Relaxed structures: MoNiAu2

In MoNiAu2, one Au atom in 16 (next to 8 Au and 4 Mo) was replaced by Cu or Ag. All runs used one cell of 32 atoms, in which the atoms and the lattice relaxed.

MoNiAu2 (P4mm), relaxed in r2SCAN+SOC (doubtful: the cell's symmetry or starting geometry may have kept it from a lower structure):
{"group": "P4mm", "cell": {"a": 2.76, "c": 7.91}, "sites": [["Au", "1a", 0, 0, 0.4452], ["Au", "1b", 0.5, 0.5, 0.7322], ["Mo", "1a", 0, 0, 0.9996], ["Ni", "1b", 0.5, 0.5, 0.2091]]}

MoNiAu2 (P4mm), relaxed in HSE06 (doubtful: the cell's symmetry or starting geometry may have kept it from a lower structure):
{"group": "P4mm", "cell": {"a": 2.748, "c": 7.971}, "sites": [["Au", "1a", 0, 0, 0.4455], ["Au", "1b", 0.5, 0.5, 0.7324], ["Mo", "1a", 0, 0, 0], ["Ni", "1b", 0.5, 0.5, 0.2084]]}

MoNiAu2 (P4mm), relaxed in HSE12s (doubtful: the cell's symmetry or starting geometry may have kept it from a lower structure):
{"group": "P4mm", "cell": {"a": 2.741, "c": 7.987}, "sites": [["Au", "1a", 0, 0, 0.4448], ["Au", "1b", 0.5, 0.5, 0.7324], ["Mo", "1a", 0, 0, 0.0002], ["Ni", "1b", 0.5, 0.5, 0.2089]]}

Cu substituting for Au (next to 8 Au and 4 Mo) in MoNiAu2 (P4mm), 1 in 16, relaxed in r2SCAN (doubtful: the cells may differ in a second way, such as a distortion that only some of them made, so their differences needn't come from the stated change):
{"group": "I4mm", "cell": {"a": 7.803, "c": 15.796}, "sites": [["Au", "2a", 0, 0, 0.3608], ["Au", "4b", 0, 0.5, 0.3699], ["Au", "8c", 0.2427, 0.2427, 0.8658], ["Au", "8d", 0, 0.2493, 0.7247], ["Au", "8d", 0, 0.2525, 0.2225], ["Cu", "2a", 0, 0, 0.8634], ["Mo", "8d", 0, 0.2357, 0.9993], ["Mo", "8d", 0, 0.238, 0.4985], ["Ni", "2a", 0, 0, 0.1098], ["Ni", "2a", 0, 0, 0.6083], ["Ni", "4b", 0, 0.5, 0.1003], ["Ni", "8c", 0.248, 0.248, 0.6047]]}

Cu substituting for Au (next to 8 Au and 4 Mo) in MoNiAu2 (P4mm), 1 in 16, relaxed in PBEsol (doubtful: the cells may differ in a second way, such as a distortion that only some of them made, so their differences needn't come from the stated change):
{"group": "I4mm", "cell": {"a": 7.753, "c": 15.639}, "sites": [["Au", "2a", 0, 0, 0.3624], ["Au", "4b", 0, 0.5, 0.3678], ["Au", "8c", 0.2432, 0.2432, 0.8656], ["Au", "8d", 0, 0.2488, 0.7251], ["Au", "8d", 0, 0.2518, 0.2235], ["Cu", "2a", 0, 0, 0.8646], ["Mo", "8d", 0, 0.2399, 0.9989], ["Mo", "8d", 0, 0.2425, 0.4981], ["Ni", "2a", 0, 0, 0.1084], ["Ni", "2a", 0, 0, 0.6067], ["Ni", "4b", 0, 0.5, 0.1019], ["Ni", "8c", 0.2484, 0.2484, 0.6048]]}

Cu substituting for Au (next to 8 Au and 4 Mo) in MoNiAu2 (P4mm), 1 in 16, relaxed in r2SCAN+SOC (doubtful: the cells may differ in a second way, such as a distortion that only some of them made, so their differences needn't come from the stated change):
{"group": "I4mm", "cell": {"a": 7.79, "c": 15.762}, "sites": [["Au", "2a", 0, 0, 0.3608], ["Au", "4b", 0, 0.5, 0.3695], ["Au", "8c", 0.243, 0.243, 0.8657], ["Au", "8d", 0, 0.2492, 0.7249], ["Au", "8d", 0, 0.2524, 0.2227], ["Cu", "2a", 0, 0, 0.863], ["Mo", "8d", 0, 0.2362, 0.999], ["Mo", "8d", 0, 0.2385, 0.4981], ["Ni", "2a", 0, 0, 0.1099], ["Ni", "2a", 0, 0, 0.6084], ["Ni", "4b", 0, 0.5, 0.1008], ["Ni", "8c", 0.248, 0.248, 0.605]]}

Cu substituting for Au (next to 8 Au and 4 Mo) in MoNiAu2 (P4mm), 1 in 16, relaxed in HSE06 (doubtful: the cells may differ in a second way, such as a distortion that only some of them made, so their differences needn't come from the stated change):
{"group": "I4mm", "cell": {"a": 7.802, "c": 15.75}, "sites": [["Au", "2a", 0, 0, 0.3595], ["Au", "4b", 0, 0.5, 0.3714], ["Au", "8c", 0.2435, 0.2435, 0.8658], ["Au", "8d", 0, 0.2498, 0.7249], ["Au", "8d", 0, 0.2531, 0.2228], ["Cu", "2a", 0, 0, 0.8602], ["Mo", "8d", 0, 0.2309, 0.9992], ["Mo", "8d", 0, 0.2333, 0.4985], ["Ni", "2a", 0, 0, 0.1113], ["Ni", "2a", 0, 0, 0.6098], ["Ni", "4b", 0, 0.5, 0.0988], ["Ni", "8c", 0.2482, 0.2482, 0.6046]]}

Cu substituting for Au (next to 8 Au and 4 Mo) in MoNiAu2 (P4mm), 1 in 16, relaxed in HSE12s (doubtful: the cells may differ in a second way, such as a distortion that only some of them made, so their differences needn't come from the stated change):
{"group": "I4mm", "cell": {"a": 7.795, "c": 15.741}, "sites": [["Au", "2a", 0, 0, 0.3592], ["Au", "4b", 0, 0.5, 0.372], ["Au", "8c", 0.2435, 0.2435, 0.8658], ["Au", "8d", 0, 0.2501, 0.7244], ["Au", "8d", 0, 0.2532, 0.2225], ["Cu", "2a", 0, 0, 0.8592], ["Mo", "8d", 0, 0.2297, 0.9996], ["Mo", "8d", 0, 0.232, 0.4988], ["Ni", "2a", 0, 0, 0.1119], ["Ni", "2a", 0, 0, 0.6103], ["Ni", "4b", 0, 0.5, 0.0985], ["Ni", "8c", 0.2482, 0.2482, 0.6047]]}

Ag substituting for Au (next to 8 Au and 4 Mo) in MoNiAu2 (P4mm), 1 in 16, relaxed in r2SCAN (doubtful: the cells may differ in a second way, such as a distortion that only some of them made, so their differences needn't come from the stated change):
{"group": "I4mm", "cell": {"a": 7.833, "c": 15.837}, "sites": [["Ag", "2a", 0, 0, 0.857], ["Au", "2a", 0, 0, 0.3621], ["Au", "4b", 0, 0.5, 0.3705], ["Au", "8c", 0.2485, 0.2485, 0.8668], ["Au", "8d", 0, 0.2516, 0.2228], ["Au", "8d", 0, 0.252, 0.7224], ["Mo", "8d", 0, 0.2372, 0.0002], ["Mo", "8d", 0, 0.2378, 0.4998], ["Ni", "2a", 0, 0, 0.1094], ["Ni", "2a", 0, 0, 0.6088], ["Ni", "4b", 0, 0.5, 0.1002], ["Ni", "8c", 0.2495, 0.2495, 0.6047]]}

Ag substituting for Au (next to 8 Au and 4 Mo) in MoNiAu2 (P4mm), 1 in 16, relaxed in PBEsol (doubtful: the cells may differ in a second way, such as a distortion that only some of them made, so their differences needn't come from the stated change):
{"group": "I4mm", "cell": {"a": 7.783, "c": 15.66}, "sites": [["Ag", "2a", 0, 0, 0.8594], ["Au", "2a", 0, 0, 0.3636], ["Au", "4b", 0, 0.5, 0.3681], ["Au", "8c", 0.2487, 0.2487, 0.8662], ["Au", "8d", 0, 0.251, 0.2235], ["Au", "8d", 0, 0.2511, 0.7232], ["Mo", "8d", 0, 0.2423, 0.9997], ["Mo", "8d", 0, 0.2427, 0.4992], ["Ni", "2a", 0, 0, 0.1076], ["Ni", "2a", 0, 0, 0.6071], ["Ni", "4b", 0, 0.5, 0.1021], ["Ni", "8c", 0.2496, 0.2496, 0.6047]]}

Ag substituting for Au (next to 8 Au and 4 Mo) in MoNiAu2 (P4mm), 1 in 16, relaxed in r2SCAN+SOC (doubtful: the cells may differ in a second way, such as a distortion that only some of them made, so their differences needn't come from the stated change):
{"group": "I4mm", "cell": {"a": 7.818, "c": 15.808}, "sites": [["Ag", "2a", 0, 0, 0.8571], ["Au", "2a", 0, 0, 0.3621], ["Au", "4b", 0, 0.5, 0.37], ["Au", "8c", 0.2488, 0.2488, 0.8666], ["Au", "8d", 0, 0.2515, 0.223], ["Au", "8d", 0, 0.2519, 0.7225], ["Mo", "8d", 0, 0.2378, 0.9999], ["Mo", "8d", 0, 0.2383, 0.4994], ["Ni", "2a", 0, 0, 0.1095], ["Ni", "2a", 0, 0, 0.6088], ["Ni", "4b", 0, 0.5, 0.1008], ["Ni", "8c", 0.2495, 0.2495, 0.605]]}

Ag substituting for Au (next to 8 Au and 4 Mo) in MoNiAu2 (P4mm), 1 in 16, relaxed in HSE06 (doubtful: the cells may differ in a second way, such as a distortion that only some of them made, so their differences needn't come from the stated change):
{"group": "I4mm", "cell": {"a": 7.832, "c": 15.784}, "sites": [["Ag", "2a", 0, 0, 0.8557], ["Au", "2a", 0, 0, 0.3603], ["Au", "4b", 0, 0.5, 0.3719], ["Au", "8c", 0.2487, 0.2487, 0.8666], ["Au", "8d", 0, 0.2522, 0.2231], ["Au", "8d", 0, 0.2526, 0.7225], ["Mo", "8d", 0, 0.2322, 0.0002], ["Mo", "8d", 0, 0.2325, 0.4996], ["Ni", "2a", 0, 0, 0.1111], ["Ni", "2a", 0, 0, 0.6105], ["Ni", "4b", 0, 0.5, 0.0986], ["Ni", "8c", 0.2495, 0.2495, 0.6046]]}

Ag substituting for Au (next to 8 Au and 4 Mo) in MoNiAu2 (P4mm), 1 in 16, relaxed in HSE12s (doubtful: the cells may differ in a second way, such as a distortion that only some of them made, so their differences needn't come from the stated change):
{"group": "I4mm", "cell": {"a": 7.826, "c": 15.775}, "sites": [["Ag", "2a", 0, 0, 0.8551], ["Au", "2a", 0, 0, 0.3599], ["Au", "4b", 0, 0.5, 0.3725], ["Au", "8c", 0.2487, 0.2487, 0.8666], ["Au", "8d", 0, 0.2523, 0.2226], ["Au", "8d", 0, 0.2528, 0.7221], ["Mo", "8d", 0, 0.231, 0.0005], ["Mo", "8d", 0, 0.231, 0.4999], ["Ni", "2a", 0, 0, 0.1115], ["Ni", "2a", 0, 0, 0.6111], ["Ni", "4b", 0, 0.5, 0.0982], ["Ni", "8c", 0.2494, 0.2494, 0.6046]]}
